Computed properties of VAsH (Cmmm)

VAsH was modelled from NbNF (Cmmm; itself made from VO2 by substitution) by replacing Nb by V, then replacing N by As, then replacing F by H.

How was it computed?
We optimised the atoms and lattice with plane-wave PBEsol in our DFT code, keeping the symmetry. We then ran r2SCAN (our DFT code) on the result.

Computing times, on virtual CPUs of a shared Intel Xeon (Granite Rapids) server
Method | k-points | One run
PBEsol (our DFT code) | 6×6×6 | 91 s on 2 CPUs
r2SCAN (our DFT code) | 6×6×6 | 2.3 min on 2 CPUs
One run is the wall time to compute the 12-atom cell from scratch, at fixed geometry with those k-points, plus any analysis of its bands, orbitals and charges, which differs between methods.

The cell's proportions changed by 56% as it relaxed. A machine-learned potential finds that this structure, once disturbed, distorts and gains at least 63 meV per atom. The density of states is a broadened average over interpolated bands, and can be 20% or more from the value at the Fermi level itself. Bulk VAsH was computed with one antiparallel order, which can lower its symmetry. At its relaxed geometry under PBEsol, the parallel order ends about 20 meV per magnetic atom lower, so the moment, gap and stability given are not the ground state's.

What does the calculation predict?
Property | PBEsol | r2SCAN
Formation energy (eV/atom) | −0.133 | n/a
Spin moment per atom (μB) | 0.00 | 0.21
Volume per atom (Å³) | 11.89 | n/a
Density of states within 0.4 eV of E_F (states/eV per atom) | 0.66 | 0.45

It has no band gap in PBEsol, and the states at the Fermi level are mainly V d. Local-orbital PBE in the program CP2K has no result, as it didn't converge within the allowed steps.

Where are the atoms?
{"space_group": "Cmmm (No. 65)", "abc_angstrom": [5.192, 8.873, 3.097], "angles": [90, 90, 90], "sites": [["As", "4i", 0, 0.2924, 0], ["H", "4h", 0.1667, 0, 0.5], ["V", "2a", 0, 0, 0], ["V", "2c", 0, 0.5, 0.5]]}